Relaxed structures: AcZn2PN4

In AcZn2PN4, one N atom in 16 was replaced by C, O or As. All runs used one cell of 32 atoms, in which the atoms and the lattice relaxed.

AcZn2PN4 (I-42m), relaxed in PBEsol:
{"group": "I-42m", "cell": {"a": 5.291, "c": 7.016}, "sites": [["Ac", "2a", 0, 0, 0], ["N", "8i", 0.1823, 0.1823, 0.6366], ["P", "2b", 0, 0, 0.5], ["Zn", "4d", 0, 0.5, 0.25]]}

AcZn2PN4 (I-42m), relaxed in r2SCAN+D3(BJ)-ATM:
{"group": "I-42m", "cell": {"a": 5.297, "c": 7.059}, "sites": [["Ac", "2a", 0, 0, 0], ["N", "8i", 0.1812, 0.1812, 0.6357], ["P", "2b", 0, 0, 0.5], ["Zn", "4d", 0, 0.5, 0.25]]}

AcZn2PN4 (I-42m), relaxed in HISS:
{"group": "I-42m", "cell": {"a": 5.272, "c": 7.075}, "sites": [["Ac", "2a", 0, 0, 0], ["N", "8i", 0.1806, 0.1806, 0.6349], ["P", "2b", 0, 0, 0.5], ["Zn", "4d", 0, 0.5, 0.25]]}

C substituting for N in AcZn2PN4 (I-42m), 1 in 16, spin-polarized, relaxed in r2SCAN:
32
Lattice="5.3207 5.3207 -0.032 -5.2908 5.2908 0 -0.0062 5.2847 7.1346" pbc="T T T"
Ac -0.004 5.287 -0.01
N 1.737 3.659 0.932
N -1.631 7.028 0.932
N 3.627 6.998 0.917
N 1.707 8.918 0.917
Zn 2.662 5.338 1.735
Zn 0.047 7.953 1.735
Zn 0.025 2.644 1.809
Zn -2.647 5.316 1.809
N -0.943 4.348 2.561
N 0.984 6.275 2.615
N -0.926 9.656 2.575
C 0.989 11.57 2.575
P 0.007 5.297 3.549
Ac -2.599 7.983 3.538
Ac 2.684 7.974 3.541
P -0.016 10.565 3.621
N 0.954 4.325 4.516
N -0.965 6.244 4.516
N 0.939 9.597 4.566
N -0.985 11.52 4.566
Zn 2.644 10.615 5.318
Zn 0.033 13.226 5.318
Zn 0.011 7.913 5.36
Zn -2.669 10.592 5.36
N 3.615 8.906 6.102
N 1.696 12.278 6.131
N 1.688 6.979 6.19
N -1.703 8.879 6.157
Ac -0.019 5.272 7.091
P 2.673 7.964 7.112
P 2.661 13.243 7.09

C substituting for N in AcZn2PN4 (I-42m), 1 in 16, spin-polarized, relaxed in PBEsol (doubtful):
32
Lattice="5.2979 5.2979 -0.0296 -5.2786 5.2786 0 -0.0099 5.2686 7.0562" pbc="T T T"
Ac -0.011 5.267 -0.009
N 1.722 3.651 0.931
N -1.628 7 0.931
N 3.612 6.967 0.921
N 1.689 8.891 0.921
Zn 2.648 5.318 1.721
Zn 0.04 7.927 1.721
Zn 0.025 2.623 1.793
Zn -2.655 5.303 1.793
N -0.95 4.329 2.517
C -4.313 6.244 2.574
N 0.982 6.261 2.577
N -0.94 9.617 2.556
P 0.001 5.28 3.507
Ac 2.669 7.947 3.507
Ac -2.607 7.95 3.486
P -0.01 10.547 3.584
N 0.953 4.305 4.47
N -0.974 6.231 4.47
N 0.935 9.56 4.53
N -0.997 11.493 4.53
Zn -0.001 7.888 5.295
Zn -2.669 10.556 5.295
Zn 2.627 10.581 5.254
Zn 0.023 13.184 5.254
N 3.604 8.882 6.028
N 1.671 6.95 6.111
N -1.699 8.858 6.082
N 1.674 12.231 6.059
Ac -0.019 5.259 7.021
P 2.658 7.937 7.035
P 2.639 13.196 7.016

C substituting for N in AcZn2PN4 (I-42m), 1 in 16, spin-polarized, relaxed in r2SCAN+D3(BJ)-ATM:
32
Lattice="5.3116 5.3116 -0.0322 -5.2827 5.2827 0 -0.0069 5.2758 7.0981" pbc="T T T"
Ac -0.004 5.279 -0.01
N 1.733 3.653 0.929
N -1.629 7.016 0.929
N 3.621 6.987 0.915
N 1.704 8.904 0.915
Zn 2.658 5.329 1.727
Zn 0.046 7.94 1.727
Zn 0.025 2.64 1.798
Zn -2.643 5.307 1.798
N -0.942 4.34 2.545
N 0.982 6.265 2.6
N -0.926 9.64 2.558
C 0.988 11.553 2.56
P 0.006 5.288 3.531
Ac -2.596 7.97 3.521
Ac 2.679 7.961 3.523
P -0.017 10.548 3.602
N 0.951 4.317 4.495
N -0.965 6.234 4.495
N 0.937 9.58 4.545
N -0.985 11.502 4.545
Zn 0.009 7.899 5.333
Zn -2.666 10.575 5.333
Zn 2.639 10.597 5.289
Zn 0.031 13.205 5.289
N -1.7 8.865 6.123
N 3.608 8.891 6.068
N 1.692 12.257 6.097
N 1.684 6.967 6.155
Ac -0.02 5.263 7.056
P 2.668 7.95 7.075
P 2.656 13.221 7.053

C substituting for N in AcZn2PN4 (I-42m), 1 in 16, spin-polarized, relaxed in HISS:
32
Lattice="5.2872 5.2872 -0.0322 -5.2593 5.2593 0 -0.0072 5.2521 7.1184" pbc="T T T"
Ac -0.001 5.259 -0.015
N 1.727 3.632 0.926
N -1.627 6.986 0.926
N 3.601 6.958 0.909
N 1.699 8.861 0.909
Zn 2.645 5.305 1.735
Zn 0.046 7.904 1.735
Zn 0.019 2.64 1.791
Zn -2.62 5.279 1.791
N -0.934 4.325 2.562
N 0.974 6.234 2.615
N -0.922 9.597 2.578
C 0.975 11.494 2.569
P 0.006 5.265 3.543
Ac -2.587 7.931 3.528
Ac 2.667 7.926 3.535
P -0.024 10.495 3.617
N 0.943 4.301 4.503
N -0.958 6.203 4.503
N 0.929 9.541 4.554
N -0.977 11.448 4.554
Zn 0.008 7.864 5.349
Zn -2.655 10.526 5.349
Zn 2.629 10.549 5.308
Zn 0.03 13.148 5.308
N -1.695 8.823 6.146
N 3.587 8.847 6.095
N 1.688 12.206 6.118
N 1.678 6.937 6.18
Ac -0.02 5.239 7.076
P 2.653 7.913 7.095
P 2.643 13.162 7.072

O substituting for N in AcZn2PN4 (I-42m), 1 in 16, relaxed in r2SCAN:
32
Lattice="5.3243 5.3243 -0.024 -5.3561 5.3561 0 -0.0318 5.3243 7.0763" pbc="T T T"
Ac -5.342 5.37 0.018
P -2.715 7.998 -0.008
N 3.608 7.029 0.936
N 1.672 8.964 0.936
N 1.662 3.588 0.968
N -1.768 7.018 0.968
Zn -0.117 2.815 1.637
Zn -2.541 5.239 1.637
Zn 2.649 5.315 1.763
Zn -0.041 8.005 1.763
N -0.985 4.371 2.603
N 0.941 6.297 2.559
N -1.018 9.694 2.589
O 0.842 11.555 2.613
P -0.01 5.346 3.537
Ac -2.743 7.97 3.509
Ac 2.627 7.983 3.544
P -0.086 10.626 3.575
N 0.953 4.371 4.488
N -0.985 6.309 4.488
N 0.93 9.715 4.493
N -0.997 11.643 4.493
Zn -0.05 8.003 5.316
Zn -2.709 10.663 5.316
Zn 2.677 10.659 5.296
Zn -0.053 13.389 5.296
N 1.692 12.404 6.036
N 1.67 7.026 6.078
N 3.596 8.952 6.145
N -1.712 9.001 6.161
Ac 0.034 10.746 7.015
P -2.7 8.012 7.068

O substituting for N in AcZn2PN4 (I-42m), 1 in 16, relaxed in PBEsol:
32
Lattice="5.3046 5.3046 -0.021 -5.3378 5.3378 0 -0.0306 5.3071 7.0091" pbc="T T T"
Ac -5.324 5.351 0.011
P -2.706 7.97 -0.006
N 3.6 6.995 0.937
N 1.657 8.937 0.937
N 1.65 3.582 0.968
N -1.756 6.988 0.968
Zn -0.114 2.797 1.625
Zn -2.541 5.223 1.625
Zn 2.64 5.295 1.747
Zn -0.043 7.978 1.747
N 0.943 6.281 2.525
N -0.99 4.348 2.576
N -1.021 9.654 2.557
O 0.85 11.526 2.576
P -0.009 5.328 3.504
Ac -2.731 7.945 3.481
Ac 2.617 7.955 3.511
P -0.085 10.59 3.541
N -0.987 6.295 4.454
N -4.381 9.688 4.454
N 0.936 9.676 4.458
N -1 11.612 4.458
Zn 2.665 10.621 5.25
Zn -0.054 13.34 5.25
Zn -0.048 7.979 5.267
Zn -2.696 10.627 5.267
N 1.659 6.996 6.012
N 1.678 12.354 5.973
N 3.59 8.928 6.081
N -1.698 8.978 6.098
P -2.691 7.984 7.003
Ac 0.032 10.707 6.954

O substituting for N in AcZn2PN4 (I-42m), 1 in 16, relaxed in r2SCAN+D3(BJ)-ATM:
32
Lattice="5.3147 5.3147 -0.0226 -5.3457 5.3457 0 -0.0306 5.3151 7.0423" pbc="T T T"
Ac -5.332 5.36 0.016
P -2.709 7.983 -0.007
N 3.603 7.015 0.935
N 1.669 8.948 0.935
N 1.659 3.582 0.966
N -1.764 7.004 0.966
Zn -0.113 2.804 1.633
Zn -2.542 5.232 1.633
Zn 2.645 5.305 1.755
Zn -0.04 7.991 1.755
N 0.941 6.287 2.545
N -0.983 4.363 2.588
N -1.015 9.676 2.574
O 0.844 11.535 2.596
P -0.009 5.337 3.521
Ac -2.735 7.956 3.495
Ac 2.624 7.97 3.527
P -0.085 10.607 3.558
N 0.952 4.363 4.47
N -0.982 6.298 4.47
N 0.932 9.697 4.473
N -0.994 11.623 4.473
Zn -0.047 7.99 5.29
Zn -2.702 10.644 5.29
Zn 2.671 10.64 5.272
Zn -0.052 13.363 5.272
N 1.668 7.014 6.045
N 1.688 12.38 6.008
N 3.591 8.937 6.113
N -1.707 8.984 6.128
P -2.694 7.997 7.035
Ac 0.033 10.724 6.986

As substituting for N in AcZn2PN4 (I-42m), 1 in 16, relaxed in r2SCAN:
32
Lattice="5.6649 5.6649 0.0069 -5.2353 5.2353 0 0.2185 5.4538 7.2907" pbc="T T T"
P 2.93 8.166 0.038
Ac 0.463 10.933 0.194
N 1.947 3.94 0.784
N -1.296 7.183 0.784
N 3.783 7.123 0.959
N 1.888 9.018 0.959
Zn 2.789 5.549 1.723
Zn 0.314 8.024 1.723
Zn 0.458 3.204 1.876
Zn -2.032 5.694 1.876
N -0.673 9.797 2.424
N -0.701 4.534 2.763
N 1.245 6.48 2.811
As -4.077 6.394 2.872
Ac 3.079 8.314 3.452
P 0.28 5.515 3.733
P 0.08 10.55 3.66
Ac -2.123 8.348 3.967
N 1.011 9.559 4.549
N -0.911 11.482 4.549
N -0.678 6.423 4.737
N -4.047 9.793 4.737
Zn 0.391 7.977 5.574
Zn -2.493 10.862 5.574
Zn 3.406 11.136 5.564
Zn 0.666 13.876 5.564
N 4.042 9.277 6.129
N 2.22 12.691 6.213
N 2.04 7.275 6.45
N -1.483 8.988 6.486
Ac 0.417 10.887 6.849
P 3.1 8.336 7.192

As substituting for N in AcZn2PN4 (I-42m), 1 in 16, relaxed in PBEsol:
32
Lattice="5.6067 5.6067 -0.0327 -5.239 5.239 0 0.1621 5.4011 7.146" pbc="T T T"
P 2.901 8.14 0.014
Ac 0.368 10.846 0.099
N 1.907 3.901 0.78
N -1.338 7.146 0.78
N 3.781 7.112 0.943
N 1.873 9.02 0.943
Zn 2.762 5.519 1.674
Zn 0.28 8.001 1.674
Zn 0.351 3.113 1.777
Zn -2.126 5.59 1.777
N -0.729 9.749 2.344
N -0.754 4.484 2.656
N 1.203 6.442 2.711
As -4.098 6.38 2.821
Ac 3.007 8.246 3.396
P 0.225 5.464 3.623
P 0.03 10.508 3.582
Ac -2.174 8.304 3.835
N 0.976 9.518 4.473
N -0.96 11.454 4.473
N -0.742 6.379 4.622
N -4.099 9.736 4.622
Zn 3.252 11.039 5.363
Zn 0.561 13.73 5.363
Zn 0.31 7.936 5.465
Zn -2.542 10.788 5.465
N 3.953 9.192 5.973
N 2.122 12.599 6.074
N 1.944 7.183 6.31
N -1.517 8.961 6.341
Ac 0.347 10.825 6.764
P 3.01 8.249 7.041

As substituting for N in AcZn2PN4 (I-42m), 1 in 16, relaxed in r2SCAN+D3(BJ)-ATM:
32
Lattice="5.6364 5.6364 -0.0156 -5.2372 5.2372 0 0.1889 5.4261 7.2108" pbc="T T T"
P 2.916 8.153 0.022
Ac 0.414 10.889 0.14
N 1.933 3.916 0.785
N -1.321 7.17 0.785
N 3.777 7.118 0.944
N 1.881 9.014 0.944
Zn 2.778 5.534 1.697
Zn 0.297 8.015 1.697
Zn 0.406 3.155 1.826
Zn -2.082 5.643 1.826
N -0.697 9.778 2.385
N -0.725 4.512 2.702
As -4.092 6.382 2.838
N 1.219 6.456 2.754
Ac 3.043 8.28 3.425
P 0.057 10.531 3.619
P 0.252 5.489 3.672
Ac -2.15 8.324 3.887
N 0.99 9.542 4.507
N -0.933 11.464 4.507
N -0.71 6.398 4.67
N -4.077 9.765 4.67
Zn 0.347 7.958 5.515
Zn -2.516 10.821 5.515
Zn 3.328 11.087 5.454
Zn 0.613 13.802 5.454
N 3.996 9.233 6.045
N 2.173 12.647 6.13
N 1.997 7.234 6.366
N -1.503 8.971 6.41
Ac 0.383 10.857 6.81
P 3.054 8.292 7.109

As substituting for N in AcZn2PN4 (I-42m), 1 in 16, relaxed in HISS:
32
Lattice="5.6227 5.6227 0.0102 -5.2045 5.2045 0 0.2149 5.4194 7.3065" pbc="T T T"
P 2.901 8.105 0.034
Ac 0.452 10.861 0.215
N 1.931 3.91 0.776
N -1.294 7.136 0.776
N 3.742 7.072 0.955
N 1.868 8.947 0.955
Zn 2.764 5.504 1.732
Zn 0.299 7.968 1.732
Zn 0.464 3.198 1.884
Zn -2.006 5.668 1.884
N -0.673 9.736 2.448
N -0.693 4.511 2.778
N 1.229 6.433 2.829
As -4.055 6.354 2.877
Ac 3.05 8.255 3.442
P 0.274 5.478 3.748
P 0.077 10.486 3.669
Ac -2.11 8.3 4.006
N 0.991 9.499 4.555
N -0.91 11.4 4.555
N -0.673 6.378 4.745
N -4.031 9.736 4.745
Zn 0.396 7.916 5.581
Zn -2.493 10.805 5.581
Zn 3.388 11.059 5.586
Zn 0.65 13.797 5.586
N 4.004 9.208 6.151
N 2.201 12.61 6.226
N 2.021 7.226 6.478
N -1.484 8.925 6.497
Ac 0.401 10.81 6.842
P 3.074 8.279 7.208
